Relaxed structures: ScCd

Films of ScCd with (110) faces were cut to different thicknesses. Each has the bulk's composition, and bare surfaces. The in-plane lattice was held at the bulk's, and all atoms relaxed.

The (110) surface of ScCd (Pm-3m), 7.4 Å film, relaxed in PBEsol (Quantum ESPRESSO):
6
Lattice="3.4861 0 0 0 4.9301 0 0 0 17.9298" pbc="T T F"
Sc 1.743 0 6.505
Cd 0 2.465 6.533
Cd 0 0 8.965
Sc 1.743 2.465 8.965
Sc 1.743 0 11.424
Cd 0 2.465 11.396

The (110) surface of ScCd (Pm-3m), 9.9 Å film, relaxed in PBEsol (Quantum ESPRESSO):
8
Lattice="3.4861 0 0 0 4.9301 0 0 0 20.3947" pbc="T T F"
Sc 1.743 0 6.519
Cd 0 2.465 6.525
Sc 1.743 2.465 8.95
Cd 0 0 8.994
Sc 1.743 0 11.445
Cd 0 2.465 11.401
Cd 0 0 13.87
Sc 1.743 2.465 13.876

The (110) surface of ScCd (Pm-3m), 12.3 Å film, relaxed in PBEsol (Quantum ESPRESSO):
10
Lattice="3.4861 0 0 0 4.9301 0 0 0 22.8596" pbc="T T F"
Sc 1.743 0 6.514
Cd 0 2.465 6.54
Cd 0 0 8.967
Sc 1.743 2.465 8.962
Sc 1.743 0 11.43
Cd 0 2.465 11.43
Cd 0 0 13.893
Sc 1.743 2.465 13.898
Sc 1.743 0 16.346
Cd 0 2.465 16.32

The (110) surface of ScCd (Pm-3m), 14.8 Å film, relaxed in PBEsol (Quantum ESPRESSO):
12
Lattice="3.4861 0 0 0 4.9301 0 0 0 25.3245" pbc="T T F"
Sc 1.743 0 6.515
Cd 0 2.465 6.514
Sc 1.743 2.465 8.939
Cd 0 0 8.987
Sc 1.743 0 11.44
Cd 0 2.465 11.394
Cd 0 0 13.93
Sc 1.743 2.465 13.884
Cd 0 2.465 16.338
Sc 1.743 0 16.385
Cd 0 0 18.811
Sc 1.743 2.465 18.809
